Relaxed structures: Ge2As2Te5

The amount of Si in Ge2As2Te5 was varied, by putting it in place of one As atom in cells of 36 and 18 atoms. In each cell the atoms and the lattice relaxed.

Si substituting for As in Ge2As2Te5 (P-3m1), 12.5% Si, relaxed in rev-vdW-DF2 (VASP):
{"group": "P3m1", "cell": {"a": 8.241, "c": 16.71}, "sites": [["As", "1a", 0, 0, 0.1866], ["As", "3d", 0.0014, 0.5007, 0.8245], ["As", "3d", 0.5002, 0.0004, 0.1735], ["Ge", "1b", "1/3", "2/3", 0.4049], ["Ge", "1c", "2/3", "1/3", 0.6186], ["Ge", "3d", 0.1659, 0.3317, 0.6066], ["Ge", "3d", 0.3342, 0.1671, 0.3905], ["Si", "1a", 0, 0, 0.8243], ["Te", "1a", 0, 0, 0.4984], ["Te", "1b", "1/3", "2/3", 0.0792], ["Te", "1b", "1/3", "2/3", 0.7101], ["Te", "1c", "2/3", "1/3", 0.2864], ["Te", "1c", "2/3", "1/3", 0.9175], ["Te", "3d", 0.1628, 0.3255, 0.9161], ["Te", "3d", 0.1675, 0.3349, 0.2885], ["Te", "3d", 0.3294, 0.1647, 0.7102], ["Te", "3d", 0.3302, 0.1651, 0.0825], ["Te", "3d", 0.5014, 0.0028, 0.499]]}

Si substituting for As in Ge2As2Te5 (P-3m1), 12.5% Si, relaxed in LDA (CP2K):
{"group": "P3m1", "cell": {"a": 8.123, "c": 16.447}, "sites": [["As", "1a", 0, 0, 0.1852], ["As", "3d", 0.0005, 0.5002, 0.176], ["As", "3d", 0.0009, 0.5004, 0.8229], ["Ge", "1b", "1/3", "2/3", 0.4025], ["Ge", "1c", "2/3", "1/3", 0.6161], ["Ge", "3d", 0.1658, 0.3317, 0.6064], ["Ge", "3d", 0.3346, 0.1673, 0.3917], ["Si", "1a", 0, 0, 0.8228], ["Te", "1a", 0, 0, 0.4984], ["Te", "1b", "1/3", "2/3", 0.0805], ["Te", "1b", "1/3", "2/3", 0.7087], ["Te", "1c", "2/3", "1/3", 0.288], ["Te", "1c", "2/3", "1/3", 0.9167], ["Te", "3d", 0.1624, 0.3248, 0.9151], ["Te", "3d", 0.1674, 0.3349, 0.29], ["Te", "3d", 0.3295, 0.1648, 0.7092], ["Te", "3d", 0.3309, 0.1654, 0.0832], ["Te", "3d", 0.5012, 0.0023, 0.4991]]}

Si substituting for As in Ge2As2Te5 (P-3m1), 25% Si, relaxed in rev-vdW-DF2 (VASP):
18
Lattice="4.1158 0 0 -2.0579 3.5644 0 0 0 33.3449" pbc="T T T"
Te 2.058 1.188 1.378
As 0 0 2.986
Te 0 2.376 4.804
Ge 2.058 1.188 6.624
Te 0 0 8.303
Ge 0 2.376 10.229
Te 2.058 1.188 11.857
Si 0 0 13.751
Te 0 2.376 15.19
Te 2.058 1.188 18.019
As 0 0 19.581
Te 0 2.376 21.485
Ge 2.058 1.188 23.204
Te 0 0 24.997
Ge 0 2.376 26.79
Te 2.058 1.188 28.517
As 0 0 30.41
Te 0 2.376 31.979

Si substituting for As in Ge2As2Te5 (P-3m1), 25% Si, relaxed in LDA (CP2K):
18
Lattice="4.0572 0 0 -2.0286 3.5136 0 0 0 32.8215" pbc="T T T"
Te 2.029 1.171 1.375
As 0 0 2.965
Te 0 2.342 4.763
Ge 2.029 1.171 6.531
Te 0 0 8.192
Ge 0 2.342 10.057
Te 2.029 1.171 11.664
Si 0 0 13.504
Te 0 2.342 14.931
Te 2.029 1.171 17.739
As 0 0 19.286
Te 0 2.342 21.163
Ge 2.029 1.171 22.842
Te 0 0 24.604
Ge 0 2.342 26.356
Te 2.029 1.171 28.05
As 0 0 29.907
Te 0 2.342 31.465
